Relaxed structures: LaPbAlNbO6

Biaxial strain was applied to LaPbAlNbO6 in the (111) plane. Positive strain is tensile. The atoms and the rest of the lattice relaxed, so that the only stress is the imposed one.

LaPbAlNbO6 (F-43m), -1% biaxial strain in the (111) plane, relaxed in r2SCAN:
{"group": "R3m", "cell": {"a": 5.494, "c": 13.773}, "sites": [["Al", "3a", 0, 0, 0.7498], ["La", "3a", 0, 0, 0.5005], ["Nb", "3a", 0, 0, 0.2504], ["O", "9b", 0.0076, 0.5038, 0.4953], ["O", "9b", 0.1714, 0.3428, 0.336], ["Pb", "3a", 0, 0, 0.0053]]}

LaPbAlNbO6 (F-43m), -1% biaxial strain in the (111) plane, relaxed in PBE:
{"group": "R3m", "cell": {"a": 5.533, "c": 13.86}, "sites": [["Al", "3a", 0, 0, 0.2502], ["La", "3a", 0, 0, 0.4998], ["Nb", "3a", 0, 0, 0.7496], ["O", "9b", 0.009, 0.5045, 0.9975], ["O", "9b", 0.1704, 0.3408, 0.8374], ["Pb", "3a", 0, 0, 0.9957]]}

LaPbAlNbO6 (F-43m), +1% biaxial strain in the (111) plane, relaxed in r2SCAN:
{"group": "R3m", "cell": {"a": 5.605, "c": 13.42}, "sites": [["Al", "3a", 0, 0, 0.2502], ["La", "3a", 0, 0, 0.5019], ["Nb", "3a", 0, 0, 0.7505], ["O", "9b", 0.0111, 0.5056, 0.9973], ["O", "9b", 0.1738, 0.3475, 0.8334], ["Pb", "3a", 0, 0, 0.0056]]}

LaPbAlNbO6 (F-43m), +1% biaxial strain in the (111) plane, relaxed in PBE:
{"group": "R3m", "cell": {"a": 5.645, "c": 13.527}, "sites": [["Al", "3a", 0, 0, 0.7499], ["La", "3a", 0, 0, 0.4982], ["Nb", "3a", 0, 0, 0.2495], ["O", "9b", 0.0126, 0.5063, 0.4997], ["O", "9b", 0.1716, 0.3432, 0.336], ["Pb", "3a", 0, 0, 0.9954]]}

LaPbAlNbO6 (F-43m), +2% biaxial strain in the (111) plane, relaxed in r2SCAN:
{"group": "R3m", "cell": {"a": 5.661, "c": 13.287}, "sites": [["Al", "3a", 0, 0, 0.2502], ["La", "3a", 0, 0, 0.5033], ["Nb", "3a", 0, 0, 0.7506], ["O", "9b", 0.0116, 0.5058, 0.9974], ["O", "9b", 0.1745, 0.3489, 0.8321], ["Pb", "3a", 0, 0, 0.0074]]}

LaPbAlNbO6 (F-43m), +2% biaxial strain in the (111) plane, relaxed in PBE:
{"group": "R3m", "cell": {"a": 5.701, "c": 13.398}, "sites": [["Al", "3a", 0, 0, 0.7498], ["La", "3a", 0, 0, 0.4972], ["Nb", "3a", 0, 0, 0.2492], ["O", "9b", 0.0139, 0.507, 0.5008], ["O", "9b", 0.1717, 0.3434, 0.3359], ["Pb", "3a", 0, 0, 0.9936]]}

LaPbAlNbO6 (F-43m), +2% biaxial strain in the (111) plane, other dimensions held, relaxed in r2SCAN:
{"group": "R3m", "cell": {"a": 5.661, "c": 13.594}, "sites": [["Al", "3a", 0, 0, 0.2505], ["La", "3a", 0, 0, 0.5064], ["Nb", "3a", 0, 0, 0.7503], ["O", "9b", 0.0088, 0.5044, 0.9959], ["O", "9b", 0.174, 0.3479, 0.8318], ["Pb", "3a", 0, 0, 0.0095]]}

LaPbAlNbO6 (F-43m), +2% biaxial strain in the (111) plane, other dimensions held, relaxed in PBE:
{"group": "R3m", "cell": {"a": 5.701, "c": 13.69}, "sites": [["Al", "3a", 0, 0, 0.7495], ["La", "3a", 0, 0, 0.4909], ["Nb", "3a", 0, 0, 0.2495], ["O", "9b", 0.0131, 0.5066, 0.5016], ["O", "9b", 0.17, 0.3399, 0.3382], ["Pb", "3a", 0, 0, 0.991]]}
